Relaxed structures: WP

Films of WP with (110) faces were cut to different thicknesses. Each has the bulk's composition, and bare surfaces. The in-plane lattice was held at the bulk's, and all atoms relaxed.

The (110) surface of WP (I41md), 3.4 Å film, relaxed in PBEsol (VASP):
6
Lattice="5.9988 0 0 -1.7182 4.2026 0 0 0 15.2701" pbc="T T F"
P 4.548 0.738 6.237
W -1.324 3.25 6.925
W 2.664 1.089 7.635
P 0.988 2.856 7.635
W -0.387 0.956 8.345
P 3.763 2.66 9.033

The (110) surface of WP (I41md), 4.5 Å film, relaxed in PBEsol (VASP):
8
Lattice="5.9988 0 0 -1.7182 4.2026 0 0 0 16.4052" pbc="T T F"
P 4.643 0.785 6.365
P 0.944 2.706 7.072
W 4.616 3.177 7.075
W 2.631 1.032 7.759
W -0.369 1.032 8.646
P 3.943 2.706 9.333
W 1.616 3.177 9.33
P 1.643 0.785 10.04

The (110) surface of WP (I41md), 5.7 Å film, relaxed in PBEsol (VASP):
10
Lattice="5.9988 0 0 -1.7182 4.2026 0 0 0 17.5402" pbc="T T F"
P 4.65 0.792 6.438
W -1.267 3.224 6.761
P 0.967 2.735 7.335
W 2.53 0.948 7.758
W -0.43 1.05 8.77
P 3.768 2.767 8.77
W 1.61 3.197 9.782
P 1.747 0.827 10.205
W -1.222 3.116 10.779
P 4.733 0.591 11.102

The (110) surface of WP (I41md), 6.8 Å film, relaxed in PBEsol (VASP):
12
Lattice="5.9988 0 0 -1.7182 4.2026 0 0 0 18.6753" pbc="T T F"
P 4.709 0.754 6.445
W 4.701 3.164 6.769
P 0.949 2.788 7.324
W 2.584 1.017 7.688
W 5.51 1.048 8.806
P 3.795 2.777 8.825
P 1.655 0.676 9.85
W 1.652 3.15 9.869
W -1.274 3.119 10.987
P 4.807 0.687 11.351
W 2.561 1.062 11.906
P 0.851 2.855 12.23
